Orthorhombic TaCu from first principles

The starting structure is a calculated one from the Alexandria database (agm002060453).

Method
We optimised the atoms and lattice with plane-wave r2SCAN in our DFT code, keeping the symmetry. For comparison we relaxed it with PBEsol (our DFT code).

Computing times, on virtual CPUs of a shared AMD EPYC server
Method | k-points | One run
r2SCAN (our DFT code) | 12×10×6 | 54 s on 1 CPU
PBEsol (our DFT code) | 12×10×6 | 30 s on 1 CPU
rSCAN (GPAW) | 12×10×6 | not given
SCAN+rVV10 (VASP) | 12×10×6 | not given
HSE06 (our DFT code) | 10×8×5 | 64 s on 2 CPUs
One run is the wall time to compute the 4-atom cell from scratch, at fixed geometry with those k-points, plus any analysis of its bands, orbitals and charges, which differs between methods.

The plasma energy is the unscreened one, from the bands' slopes on the Fermi surface, which was sampled on a fine grid of its own, and not on the k-mesh. It is not the plasmon's energy, which is shifted by transitions between bands. Among metals that have been measured, Drude fits to optical data mostly come within 10% of such values for simple and noble metals. They are up to about 40% lower for transition metals and their compounds, and lower still for strongly correlated ones. The mean over directions is a root mean square. Spin-orbit coupling can matter with Ta: in tests on metals with 5d elements, it lowered the plasma energy by 5% typically and 17% at most. The resistivity is only the part that phonons cause in a perfect, ordered crystal, by the Boltzmann equation with harmonic phonons and no thermal expansion. In tests, half of 74 compounds measured 1.1 to 2 times r2SCAN's value, or 1.2 to 2.1 times PBEsol's, in part from their defects. A quarter measured more, carbides often several times as much, and a few about a third less than was computed. Spin-orbit coupling is left out, and can matter with Ta: in tests with Ta, W, Re, Ir and Pt, leaving it out put the resistivity 4 to 36% low. The mean over directions is the inverse of the mean conductivity, and is near a polycrystal's value.

Properties
Formation energy (eV/atom): r2SCAN gives 0.091, PBEsol gives 0.093
Volume per atom (Å³): r2SCAN gives 15.00, PBEsol gives 14.77
Resistivity from phonons at 300 K (mean over directions), in μΩ cm: r2SCAN gives 21.2, PBEsol gives 22.2
Drude plasma energy (mean over directions), in eV: r2SCAN gives 4.39, PBEsol gives 4.29

It has no band gap in r2SCAN, and the states at the Fermi level are mainly Ta d. It has none in HSE06 either.

Stability
At 0 K, r2SCAN finds no imaginary vibration in a supercell of 128 atoms. In r2SCAN it is unstable against its elements.

Structure
The crystal is orthorhombic (Pmmn). Its primitive cell in extended XYZ format, in Å:
4
Lattice="2.9515 0 0 0 3.5483 0 0 0 5.7291" pbc="T T T"
Cu 0 0 3.479
Cu 1.476 1.774 2.25
Ta 0 0 0.816
Ta 1.476 1.774 4.913